Relaxed structures: Ta3WMo8

In Ta3WMo8, one Mo atom in 16 (site 1 of 8) was replaced by Ti or V. All runs used one cell of 24 atoms, in which the atoms and the lattice relaxed.

Ta3WMo8 (P1), relaxed in GAM (VASP):
24
Lattice="-3.3568 -6.0943 -0.0059 2.8958 -2.4275 6.0539 -4.3599 3.6631 6.0509" pbc="T T T"
Mo -1.896 -3.962 0.998
Mo -0.489 -1.83 2.008
Mo -2.401 -5.803 2.995
Ta -3.387 -2.745 3.014
Ta -6.22 -3.687 4.003
Ta -0.913 -3.685 4.008
Mo -1.923 -0.598 4.023
Mo -3.833 -4.598 5.035
W -4.843 -1.5 5.048
W 0.464 -1.498 5.052
Ta -2.407 -2.427 6.045
Mo -1.432 -5.494 6.057
Mo -3.381 0.598 6.058
Mo -5.277 -3.343 7.033
Mo 0.03 -3.342 7.037
Mo -0.95 -0.297 7.053
Mo -3.864 -1.231 8.042
Mo 1.442 -1.229 8.047
Mo -2.9 -4.259 8.057
Mo -1.454 -2.138 9.05
Ta -2.44 0.92 9.069
Mo -4.334 -3.027 10.072
Mo -2.886 -0.933 11.091
Ta -4.817 -4.857 12.095

Ta3WMo8 (P1), relaxed in HSE06 (our DFT code):
24
Lattice="-3.3356 -6.054 -0.0126 2.8876 -2.4103 6.0124 -4.3338 3.6464 6.0065" pbc="T T T"
Mo -1.883 -3.935 0.988
Mo -0.487 -1.817 1.989
Mo -2.381 -5.763 2.962
Ta -3.366 -2.724 2.987
Ta -6.174 -3.663 3.962
Ta -0.895 -3.665 3.971
Mo -1.905 -0.587 3.994
Mo -3.806 -4.568 4.993
W -4.818 -1.479 5.014
W 0.461 -1.48 5.023
Ta -0.449 -8.461 5.999
Mo -1.418 -5.458 6.012
Ta -2.392 -2.406 6.003
Mo -3.361 0.598 6.015
Mo -5.237 -3.313 6.977
Mo 0.042 -3.314 6.986
Mo -0.938 -0.29 7.004
Mo -2.877 -4.226 7.992
Mo -3.835 -1.216 7.98
Mo 1.444 -1.218 7.989
Mo -1.437 -2.118 8.978
Ta -2.422 0.921 9.003
Mo -4.296 -2.996 9.997
Mo -2.862 -0.923 11.008

Ti substituting for Mo (site 1 of 8) in Ta3WMo8 (P1), 1 in 16, relaxed in r2SCAN (our DFT code):
24
Lattice="-3.3509 -6.0747 -0.008 2.8857 -2.4148 6.0415 -4.3463 3.6501 6.0418" pbc="T T T"
Mo -1.893 -3.951 0.989
Mo -0.484 -1.832 1.982
Mo -2.408 -5.79 2.995
Ta -3.392 -2.748 2.997
Ta -0.91 -3.654 3.998
Ti -1.914 -0.571 4.011
Ta -2.852 2.382 4.003
Mo -3.816 -4.571 5.033
W -4.821 -1.489 5.037
W 0.474 -1.495 5.049
Mo -1.431 -5.479 6.04
Ta -2.411 -2.437 6.048
Mo -3.382 0.602 6.062
Mo -5.263 -3.33 7.022
Mo 0.031 -3.329 7.036
Mo -0.952 -0.293 7.024
Mo -2.899 -4.241 8.044
Mo -3.855 -1.233 8.033
Mo 1.441 -1.207 8.023
Mo -1.463 -2.125 9.031
Ta -2.432 0.921 9.056
Mo -4.321 -3.016 10.053
Mo -2.884 -0.929 11.065
Ta -4.809 -4.835 12.072

Ti substituting for Mo (site 1 of 8) in Ta3WMo8 (P1), 1 in 16, relaxed in PBEsol (our DFT code):
24
Lattice="-3.328 -6.0338 -0.0026 2.8639 -2.4028 6.0029 -4.3232 3.6238 6.0045" pbc="T T T"
Mo -1.882 -3.925 0.986
Mo -0.48 -1.819 1.974
Mo -2.39 -5.752 2.982
Ta -3.367 -2.728 2.98
Ta -0.91 -3.633 3.976
Ti -1.904 -0.571 3.987
Ta -2.841 2.367 3.98
Mo -3.798 -4.544 5.004
W -4.792 -1.482 5.008
W 0.468 -1.488 5.016
Mo -1.425 -5.445 6.004
Ta -2.397 -2.422 6.011
Mo -3.364 0.595 6.022
Mo -5.234 -3.312 6.985
Mo 0.024 -3.312 6.994
Mo -0.95 -0.295 6.981
Mo -2.882 -4.216 7.996
Mo -3.834 -1.227 7.986
Mo 1.427 -1.205 7.977
Mo -1.455 -2.115 8.978
Ta -2.42 0.911 8.997
Mo -4.298 -3.001 9.994
Mo -2.875 -0.927 10.998
Ta -4.785 -4.81 12.003

Ti substituting for Mo (site 1 of 8) in Ta3WMo8 (P1), 1 in 16, relaxed in GAM (VASP):
24
Lattice="-3.3581 -6.0926 -0.0115 2.8977 -2.4217 6.0634 -4.351 3.6618 6.0577" pbc="T T T"
Mo -1.895 -3.961 0.993
Mo -0.487 -1.835 1.995
Mo -2.408 -5.806 3.001
Ta -3.395 -2.754 3.005
Ta -0.91 -3.67 4.012
Ti -1.922 -0.572 4.021
Ta -2.856 2.394 4.015
Mo -3.817 -4.586 5.045
W -4.83 -1.496 5.048
W 0.479 -1.496 5.063
Mo -1.427 -5.493 6.06
Ta -2.405 -2.439 6.06
Mo -3.38 0.605 6.077
Mo -5.27 -3.341 7.038
Mo 0.036 -3.338 7.052
Mo -0.946 -0.293 7.053
Mo 1.448 -1.215 8.049
Mo -2.898 -4.252 8.068
Mo -3.858 -1.235 8.052
Mo -1.458 -2.133 9.059
Ta -2.431 0.923 9.083
Mo -4.326 -3.023 10.08
Mo -2.877 -0.931 11.101
Ta -4.806 -4.849 12.105

Ti substituting for Mo (site 1 of 8) in Ta3WMo8 (P1), 1 in 16, relaxed in HSE06 (our DFT code):
24
Lattice="-3.3412 -6.0543 -0.0132 2.8798 -2.4029 6.0204 -4.3273 3.6396 6.0188" pbc="T T T"
Mo -1.884 -3.936 0.983
Mo -0.485 -1.827 1.969
Mo -2.401 -5.77 2.977
Ta -3.383 -2.74 2.98
Ta -0.898 -3.641 3.979
Ti -1.906 -0.56 3.994
Ta -2.833 2.367 3.984
Mo -3.796 -4.556 5.014
W -4.805 -1.477 5.019
W 0.473 -1.482 5.035
Mo -1.422 -5.458 6.019
Ta -2.402 -2.429 6.028
Mo -3.368 0.602 6.044
Mo -5.239 -3.314 6.992
Mo 0.038 -3.314 7.009
Mo -0.943 -0.287 6.996
Mo -2.889 -4.221 8.011
Mo -3.839 -1.228 7.999
Mo 1.442 -1.199 7.99
Mo -1.456 -2.114 8.992
Ta -2.42 0.922 9.023
Mo -4.301 -2.996 10.011
Mo -2.866 -0.926 11.024
Ta -4.786 -4.811 12.022

V substituting for Mo (site 1 of 8) in Ta3WMo8 (P1), 1 in 16, relaxed in r2SCAN (our DFT code):
24
Lattice="-3.3439 -6.0651 -0.0083 2.882 -2.412 6.0268 -4.3392 3.6458 6.0264" pbc="T T T"
Mo -1.891 -3.942 0.991
Mo -0.494 -1.815 2.001
Mo -2.404 -5.777 2.984
Ta -3.371 -2.724 3.001
Ta -0.911 -3.654 3.988
V -1.906 -0.581 4.006
Ta -2.844 2.38 3.992
Mo -3.821 -4.581 5.007
W -4.814 -1.488 5.023
W 0.451 -1.483 5.03
Mo -1.43 -5.468 6.028
Ta -2.4 -2.412 6.014
Ta 2.881 -2.411 6.025
Mo -3.362 0.59 6.026
Mo -5.253 -3.325 7.001
Mo 0.031 -3.319 7.018
Mo -0.95 -0.294 7.011
Mo -2.888 -4.236 8.019
Mo -3.847 -1.224 8.008
Mo 1.435 -1.223 8.02
Mo -1.436 -2.129 9.012
Ta -2.429 0.919 9.031
Mo -4.311 -3.01 10.028
Mo -2.876 -0.926 11.041

V substituting for Mo (site 1 of 8) in Ta3WMo8 (P1), 1 in 16, relaxed in PBEsol (our DFT code):
24
Lattice="-3.3194 -6.0243 -0.0035 2.8588 -2.3994 5.9891 -4.3169 3.6218 5.9926" pbc="T T T"
Ta -0.001 0 0
Mo -1.879 -3.916 0.987
Mo -0.49 -1.803 1.99
Mo -1.439 1.182 1.984
Mo -2.387 -5.738 2.972
Ta -3.347 -2.705 2.984
Ta -0.911 -3.632 3.966
V -1.896 -0.58 3.984
Ta -2.834 2.366 3.971
Mo -3.802 -4.551 4.981
W -4.783 -1.48 4.996
W 0.446 -1.476 4.998
Mo -1.424 -5.434 5.993
Ta -2.387 -2.398 5.982
Mo -3.345 0.586 5.991
Mo -5.224 -3.305 6.967
Mo 0.024 -3.301 6.979
Mo -0.95 -0.294 6.969
Mo -2.872 -4.21 7.974
Mo -3.826 -1.216 7.965
Mo -1.431 -2.117 8.962
Ta -2.418 0.911 8.975
Mo -4.29 -2.993 9.972
Mo -2.868 -0.922 10.977

V substituting for Mo (site 1 of 8) in Ta3WMo8 (P1), 1 in 16, relaxed in GAM (VASP):
24
Lattice="-3.3507 -6.0823 -0.0095 2.8907 -2.4192 6.0464 -4.3461 3.6563 6.0427" pbc="T T T"
Mo -1.893 -3.953 0.995
Mo -0.494 -1.821 2.008
Mo -2.404 -5.793 2.992
Ta -3.376 -2.733 3.009
Ta -0.912 -3.669 4.001
V -1.914 -0.584 4.016
Ta -2.852 2.393 4.006
Mo -3.825 -4.594 5.023
W -4.824 -1.494 5.035
W 0.456 -1.489 5.042
Mo -1.428 -5.483 6.047
Ta -2.399 -2.417 6.028
Mo -3.365 0.594 6.044
Mo -5.262 -3.336 7.02
Mo 0.031 -3.331 7.033
Mo -0.946 -0.295 7.038
Mo -2.89 -4.247 8.044
Mo -3.851 -1.229 8.029
Mo 1.44 -1.228 8.044
Mo -1.437 -2.136 9.04
Ta -2.431 0.921 9.057
Mo -4.32 -3.019 10.055
Mo -2.874 -0.93 11.075
Ta -4.805 -4.843 12.076

V substituting for Mo (site 1 of 8) in Ta3WMo8 (P1), 1 in 16, relaxed in HSE06 (our DFT code):
24
Lattice="-3.3322 -6.0413 -0.011 2.8749 -2.4015 6.0037 -4.3245 3.6345 6.0031" pbc="T T T"
Mo -1.882 -3.926 0.988
Mo -0.495 -1.806 1.992
Mo -2.395 -5.754 2.965
Ta -3.361 -2.712 2.989
Ta -0.9 -3.643 3.968
V -1.897 -0.573 3.99
Ta -2.829 2.368 3.974
Mo -3.806 -4.566 4.987
W -4.803 -1.475 5.006
W 0.446 -1.471 5.014
Ta -0.459 -8.44 5.992
Mo -1.422 -5.445 6.007
Ta -2.392 -2.397 5.989
Mo -3.349 0.589 6.005
Mo -5.23 -3.309 6.971
Mo 0.035 -3.305 6.988
Mo -0.942 -0.29 6.987
Mo -2.879 -4.216 7.985
Mo -3.833 -1.218 7.974
Mo 1.432 -1.219 7.988
Mo -1.43 -2.119 8.972
Ta -2.422 0.918 8.996
Mo -4.294 -2.991 9.987
Mo -2.862 -0.924 10.999
